Computed properties of Nb2MoN3 (I4/mmm)

This crystal was modelled from Nb2VN3 (I4/mmm; itself made from NbN by substitution) by replacing V by Mo.

Structure relaxed by PBEsol in the program VASP. Relaxed separately: the machine-learned potential PET-OMat-S.

Computing times, on virtual CPUs of a shared AMD EPYC server
Method | k-points | One run
PBEsol (VASP) | 12×12×12 | 2.8 min on 1 CPU
LAK (VASP) | 12×12×12 | 4.3 min on 2 CPUs
PET-OMat-S | n/a | under 1 s on 1 CPU
One run is the wall time to compute the 6-atom cell from scratch, at fixed geometry with those k-points, plus any analysis of its bands, orbitals and charges, which differs between methods.

A machine-learned potential finds that this structure, once disturbed, distorts and gains at least 126 meV per atom. The density of states is a broadened average over interpolated bands, and can be 20% or more from the value at the Fermi level itself.

The crystal is tetragonal (I4/mmm). Its primitive cell in extended XYZ format, in Å:
6
Lattice="0 -3.0788 0 -3.0788 0 0 1.5394 -1.5394 -6.5256" pbc="T T T"
N 0 -3.079 -2.189
N -1.539 -1.539 -4.337
N -1.539 -1.539 0
Mo 0 0 0
Nb 0 -3.079 -4.415
Nb -1.539 -1.539 -2.11

At 0 K, PET-OMat-S finds it unstable, with imaginary vibration at the zone centre (down to 168i cm⁻¹).

Method | Formation energy (eV/atom) | Volume per atom (Å³) | Density of states at E_F (states/eV per atom)
PBEsol | −0.904 | 10.31 | 0.55
PET-OMat-S | −0.656 | 10.87 | n/a

It has no band gap in PBEsol, and the states at the Fermi level are mainly Mo d and Nb d.